Relaxed structures: TaNb2Ru9

In TaNb2Ru9, a fraction x of the Nb atoms was replaced by W. Every composition used one cell of 12 atoms with 2 of these sites, and the atoms and the lattice relaxed.

TaNbWRu9 (P3m1), relaxed in PBEsol (VASP):
{"group": "P3m1", "cell": {"a": 5.432, "c": 6.655}, "sites": [["Nb", "1c", "2/3", "1/3", 0.8319], ["Ru", "3d", 0.0032, 0.5016, 0.4965], ["Ru", "3d", 0.1683, 0.3367, 0.8369], ["Ru", "3d", 0.3334, 0.1667, 0.1666], ["Ta", "1a", 0, 0, 0.5019], ["W", "1b", "1/3", "2/3", 0.1664]]}
